Relaxed structures: ZrV2Se4Te2

In ZrV2Se4Te2, the spins of the V atoms were started parallel, alternating in sign from one plane of V to the next, or absent. The atoms, the lattice and the sizes of the moments relaxed in each state.

ZrV2Se4Te2 (P3m1), spins ferromagnetic, relaxed in rev-vdW-DF2 (VASP):
{"group": "P3m1", "cell": {"a": 3.586, "c": 18.657}, "sites": [["Se", "1b", "1/3", "2/3", 0.0927], ["Se", "1b", "1/3", "2/3", 0.4268], ["Se", "1b", "1/3", "2/3", 0.7356], ["Se", "1c", "2/3", "1/3", 0.5789], ["Te", "1c", "2/3", "1/3", 0.2565], ["Te", "1c", "2/3", "1/3", 0.8957], ["V", "1a", 0, 0, 0.3523], ["V", "1a", 0, 0, 0.6575], ["Zr", "1a", 0, 0, 0.0041]]}

ZrV2Se4Te2 (started in P3m1), spins alternating (10-10) planes, relaxed in rev-vdW-DF2 (VASP):
{"group": "Cm", "cell": {"a": 6.19, "b": 3.552, "c": 18.776, "beta": 90.13}, "sites": [["Se", "2a", 0.1666, 0.5, 0.4219], ["Se", "2a", 0.3319, 0, 0.5727], ["Se", "2a", 0.333, 0, 0.9071], ["Se", "2a", 0.3371, 0, 0.2642], ["Te", "2a", 0.1624, 0.5, 0.7434], ["Te", "2a", 0.1692, 0.5, 0.1043], ["V", "2a", 0.0031, 0, 0.3427], ["V", "2a", 0.4954, 0.5, 0.6479], ["Zr", "2a", 0.0012, 0, 0.9957]]}

ZrV2Se4Te2 (P3m1), no spin, relaxed in rev-vdW-DF2 (VASP):
{"group": "P3m1", "cell": {"a": 3.531, "c": 18.904}, "sites": [["Se", "1b", "1/3", "2/3", 0.0938], ["Se", "1b", "1/3", "2/3", 0.4269], ["Se", "1b", "1/3", "2/3", 0.7356], ["Se", "1c", "2/3", "1/3", 0.5776], ["Te", "1c", "2/3", "1/3", 0.2566], ["Te", "1c", "2/3", "1/3", 0.8963], ["V", "1a", 0, 0, 0.3512], ["V", "1a", 0, 0, 0.6568], ["Zr", "1a", 0, 0, 0.0051]]}
